Relaxed structures: NaEuHfWO6

In NaEuHfWO6, every Na atom was replaced by Li, K or Ag. Each began in the structure of NaEuHfWO6, and the atoms and the lattice relaxed within its symmetry.

NaEuHfWO6 (F-43m), spin-polarized, unstable to distortion according to a learned potential, relaxed in PBEsol:
{"group": "F-43m", "cell": {"a": 7.985}, "sites": [["Eu", "4c", 0.25, 0.25, 0.25], ["Hf", "4a", 0, 0, 0], ["Na", "4d", 0.25, 0.25, 0.75], ["O", "24f", 0, 0, 0.2569], ["W", "4b", 0, 0, 0.5]]}

AgEuHfWO6 (F-43m), held on the lattice of NaEuHfWO6, spin-polarized, relaxed in PBEsol:
{"group": "F-43m", "cell": {"a": 7.985}, "sites": [["Ag", "4d", 0.25, 0.25, 0.75], ["Eu", "4c", 0.25, 0.25, 0.25], ["Hf", "4a", 0, 0, 0], ["O", "24f", 0, 0, 0.2574], ["W", "4b", 0, 0, 0.5]]}
